Magnetic moments of CsRb3Co2O4 (P-1)

The starting structure is that of Rb2PbO2 (P-1), with Pb replaced by Co, and the Rb on one of its sites replaced by Cs.

Method
VASP relaxed the atoms and the lattice in PBE+U, with PBE PAW potentials (O, Co, Rb_sv, Cs_sv), a 520 eV cutoff, Gaussian smearing of 0.05 eV, U = 3.32 eV on Co d and 5×4×2 k-points along the computed cell's own vectors. r2SCAN was run once at that geometry, with no U, from the same starting spins. The spins are collinear and spin–orbit coupling is left out, so no moment has an orbital part. An atom's moment is the part within a sphere round it, so the atoms' moments needn't add up to the cell's. In a test, such moments on V to Ni lay typically 0.2 to 0.4 μB from measured ordered moments. In a test, a search of spin orders like the one below ended with antiparallel spins for three in four known antiferromagnets, and with parallel ones for seven in eight ferromagnets.

Computing times, on virtual CPUs of a shared server
Method | k-points | Work | Runs | Total CPU time
PBE+U (VASP) | 5×4×2 | 1 cell of 20 atoms, relaxed | 16 | 21 h
r2SCAN (VASP) | 5×4×2 | 1 cell of 20 atoms, fixed geometry | 1 | 2.9 h
A total includes any relaxation, mostly from another method's geometry, and further runs for band edges, spin states, other properties or references, whose cells and meshes can differ.

The atoms moved far, or the cell changed much in shape, as it relaxed. So its bonds may not be those of the starting structure. The PBE+U formation energy is against the pure elements, each relaxed by the same method but with no U on Co. It includes the fitted corrections of Wang et al. (2021) that the Materials Project uses: −0.687 eV for each O and −1.638 eV for each Co. In a test on known compounds, such values lay typically 0.05 eV per atom from measured enthalpies, and over 0.18 in one case of ten. It doesn't show whether the crystal is stable against other compounds.

Structure
The crystal is triclinic (P-1). Its 20-atom cell in POSCAR format:
CsRb3Co2O4
1.0
6.8338 0.511 0.5702
3.8815 6.9153 -0.6206
3.8076 -1.9093 11.4296
O Co Rb Cs
8 4 6 2
Direct
0.2081 0.2052 0.8551
0.7919 0.7948 0.1449
0.5179 0.1703 0.0088
0.4821 0.8297 0.9912
0.2407 0.6903 0.3382
0.7593 0.3097 0.6618
0.7594 0.3666 0.3958
0.2406 0.6334 0.6042
0.3727 0.0648 0.9371
0.6273 0.9352 0.0629
0.4102 0.5606 0.422
0.5898 0.4394 0.578
0.0138 0.0079 0.7897
0.9862 0.9921 0.2103
0.3111 0.5054 0.9094
0.6889 0.4946 0.0906
0.9332 0.5108 0.7496
0.0668 0.4892 0.2504
0.7266 0.9524 0.5945
0.2734 0.0476 0.4055

Spin moments in μB, in the same order of atoms:
PBE+U: 0.18 −0.18 −0.02 0.02 0.17 −0.17 0.00 0.00 2.48 −2.48 2.50 −2.50 0.00 0.00 0.00 0.00 0.00 0.00 0.00 0.00
r2SCAN: 0.24 −0.24 −0.04 0.04 0.23 −0.23 0.01 −0.01 2.40 −2.40 2.42 −2.42 0.00 0.00 0.00 0.00 0.00 0.00 0.00 0.00

Results
Net spin moment of the 20-atom cell: PBE+U gives 0.00 μB, r2SCAN gives 0.00 μB
Formation energy: PBE+U gives −1.403 eV/atom
Volume: PBE+U gives 24.45 Å³ per atom

In PBE+U the state given has antiparallel spins that cancel, and a gap at the computed k-points. Its spins started with sizes of 4 μB on Co. The crystal was first relaxed from a start with parallel spins, and two other patterns of signs were then tried at that geometry. The lower lay 323 meV per atom of Co below the first state, so it was relaxed in its turn and is the one given. The first had parallel spins, with a net moment of 12.00 μB for this cell. An order that wasn't tried may lie lower. The relaxation kept the symmetry of the atoms and their starting spins. Any distortions of under 0.02 Å were then averaged out.